PbRuF6 (R-3)

This crystal was built from PbReF6 (R-3) by replacing Re by Mn, then replacing Mn by Ru.

Structure relaxed by PBEsol in a DFT program. Relaxed separately: the machine-learned potential SevenNet-0 and r2SCAN.

Computing times, on virtual CPUs of a shared Intel Xeon server
Method | k-points | One run
PBEsol | 8×8×8 | 3.6 min on 1 CPU
r2SCAN | 8×8×8 | 3.4 min on 1 CPU
SevenNet-0 | n/a | 1.1 s on 1 CPU
One run is the wall time to compute the 8-atom cell from scratch, at fixed geometry with those k-points, plus any analysis of its bands, orbitals and charges, which differs between methods.

PBEsol often misses the gap of magnetic compounds like this one. The density of states is a broadened average over interpolated bands, and can be 20% or more from the value at the Fermi level itself. Bulk PbRuF6 was computed with parallel spins. At its relaxed geometry under PBEsol, the lower of two antiparallel starts ends within 15 meV per magnetic atom, so the true order is left open. A review of the runs doubts the band gap and density of states from r2SCAN, as the run may have ended in a false, metastable or unconverged electronic or spin state.

{"space_group": "R-3 (No. 148, hexagonal axes)", "abc_angstrom": [5.483, 5.483, 15.206], "angles": [90, 90, 120], "sites": [["F", "18f", 0.0529, 0.3787, 0.2406], ["Ru", "3b", 0, 0, 0.5], ["Pb", "3a", 0, 0, 0]]}

At 0 K, PBEsol finds no imaginary vibration at the zone centre, though r2SCAN finds it unstable, with imaginary vibration at the zone centre (down to 956i cm⁻¹).

Formation energy (eV/atom): PBEsol gives −1.960, r2SCAN gives −2.203
Spin moment per atom (μB): PBEsol gives 0.25, r2SCAN gives 0.25
Volume per atom (Å³): PBEsol gives 16.49, SevenNet-0 gives 17.52, r2SCAN gives 15.76
Bulk modulus (GPa): SevenNet-0 gives 9
Density of states at E_F (states/eV per atom): PBEsol gives 0.88, r2SCAN gives 0.61

It has no band gap in PBEsol, and the states at the Fermi level are mainly Ru d and F p. The hybrid HSE06 in a DFT program has no result, as its electronic state failed the program's own checks. PBEsol+DMFT in the program w2dynamics has no result, as its self-consistent loop didn't settle.